Relaxed structures: LiCdAs

In LiCdAs, a fraction x of the Cd atoms was replaced by Zn. Every composition used one cell of 12 atoms with 4 of these sites, and the atoms and the lattice relaxed.

LiCdAs (F-43m), relaxed in PBE+D3(BJ)+U (VASP):
{"group": "F-43m", "cell": {"a": 6.223}, "sites": [["As", "4c", 0.25, 0.25, 0.25], ["Cd", "4a", 0, 0, 0], ["Li", "4b", 0, 0, 0.5]]}

LiCdAs (F-43m), relaxed in rev-vdW-DF2 (CP2K):
{"group": "F-43m", "cell": {"a": 6.35}, "sites": [["As", "4c", 0.25, 0.25, 0.25], ["Cd", "4a", 0, 0, 0], ["Li", "4b", 0, 0, 0.5]]}

Li4ZnCd3As4 (P-43m), relaxed in PBE+D3(BJ)+U (VASP):
{"group": "P-43m", "cell": {"a": 6.12}, "sites": [["As", "4e", 0.2387, 0.2387, 0.2387], ["Cd", "3c", 0, 0.5, 0.5], ["Li", "1b", 0.5, 0.5, 0.5], ["Li", "3d", 0, 0, 0.5], ["Zn", "1a", 0, 0, 0]]}

Li2ZnCdAs2 (P-4m2), relaxed in PBE (GPAW):
{"group": "P-4m2", "cell": {"a": 4.348, "c": 6.156}, "sites": [["As", "2g", 0, 0.5, 0.767], ["Cd", "1c", 0.5, 0.5, 0.5], ["Li", "1b", 0.5, 0.5, 0], ["Li", "1d", 0, 0, 0.5], ["Zn", "1a", 0, 0, 0]]}

Li2ZnCdAs2 (P-4m2), relaxed in PBE+D3(BJ)+U (VASP):
{"group": "P-4m2", "cell": {"a": 4.256, "c": 6.022}, "sites": [["As", "2g", 0, 0.5, 0.7707], ["Cd", "1c", 0.5, 0.5, 0.5], ["Li", "1b", 0.5, 0.5, 0], ["Li", "1d", 0, 0, 0.5], ["Zn", "1a", 0, 0, 0]]}

Li2ZnCdAs2 (P-4m2), relaxed in rev-vdW-DF2 (CP2K):
{"group": "P-4m2", "cell": {"a": 4.357, "c": 6.171}, "sites": [["As", "2g", 0, 0.5, 0.7677], ["Cd", "1c", 0.5, 0.5, 0.5], ["Li", "1b", 0.5, 0.5, 0], ["Li", "1d", 0, 0, 0.5], ["Zn", "1a", 0, 0, 0]]}

Li4Zn3CdAs4 (P-43m), relaxed in PBE+D3(BJ)+U (VASP):
{"group": "P-43m", "cell": {"a": 5.92}, "sites": [["As", "4e", 0.2405, 0.2405, 0.7595], ["Cd", "1b", 0.5, 0.5, 0.5], ["Li", "1a", 0, 0, 0], ["Li", "3c", 0, 0.5, 0.5], ["Zn", "3d", 0, 0, 0.5]]}

LiZnAs (F-43m), relaxed in PBE+D3(BJ)+U (VASP):
{"group": "F-43m", "cell": {"a": 5.817}, "sites": [["As", "4c", 0.25, 0.25, 0.25], ["Li", "4b", 0, 0, 0.5], ["Zn", "4a", 0, 0, 0]]}
